Computed properties of Y2HfGa2 (P4/mbm)

The starting structure is a calculated one from the Alexandria database (agm002978802).

We optimised the atoms and lattice with plane-wave r2SCAN in our DFT code, keeping the symmetry. We then ran the hybrid HSE06 (our DFT code) on the result. For comparison we relaxed it with PBEsol (our DFT code) and the machine-learned potential PET-OMAD-S.

Computing times, on virtual CPUs of a shared AMD EPYC server
Method | k-points | One run
r2SCAN (our DFT code) | 5×5×8 | 64 s on 1 CPU
r2SCAN (VASP) | 5×5×8 | not given
PBEsol (our DFT code) | 5×5×8 | 36 s on 1 CPU
r2SCAN+SOC (our DFT code) | 5×5×8 | 71 s on 2 CPUs
v2-sregTM (VASP) | 5×5×8 | not given
HSE06 (our DFT code) | 5×5×8 | 43 s on 8 CPUs
HSE12s (our DFT code) | 5×5×8 | 50 s on 8 CPUs
PET-OMAD-S | n/a | under 1 s on 1 CPU
One run is the wall time to compute the 10-atom cell from scratch, at fixed geometry with those k-points, plus any analysis of its bands, orbitals and charges, which differs between methods.

HSE06 tends to make a metal's bands too wide and its moments too large, so a GGA is often nearer to measurement. The density of states is a broadened average over interpolated bands, and can be 20% or more from the value at the Fermi level itself.

The crystal is tetragonal (P4/mbm). Its primitive cell in POSCAR format:
Y2HfGa2
1.0
7.3406 0 0
0 7.3406 0
0 0 4.3205
Ga Y Hf
4 4 2
Direct
0.3745 0.8745 0.5
0.6255 0.1255 0.5
0.1255 0.3745 0.5
0.8745 0.6255 0.5
0.1756 0.6756 0
0.8244 0.3244 0
0.3244 0.1756 0
0.6756 0.8244 0
0 0 0.5
0.5 0.5 0.5

At 0 K, PBEsol finds no imaginary vibration at the zone centre, though PET-OMAD-S finds a vibration that is very soft or unstable.

Property | Method and value
Formation energy (eV/atom) | r2SCAN gives −0.542, PBEsol gives −0.488, PET-OMAD-S gives −0.480
Volume per atom (Å³) | r2SCAN gives 23.28, PBEsol gives 22.50, PET-OMAD-S gives 22.56
Bulk modulus (GPa) | PBEsol gives 84, PET-OMAD-S gives 72
Density of states at E_F (states/eV per atom) | r2SCAN gives 0.62, HSE06 gives 0.41, PBEsol gives 0.77
Shear modulus (GPa) | PBEsol gives 54, PET-OMAD-S gives 39
Debye temperature from elasticity (K) | PBEsol gives 317, PET-OMAD-S gives 270

It has no band gap in r2SCAN, and the states at the Fermi level are mainly Hf d and Y d. It has none in HSE06 or HSE12s either. With 6×6×11 k-points in place of 5×5×8, r2SCAN gives a density of states at E_F of 0.57 states/eV per atom.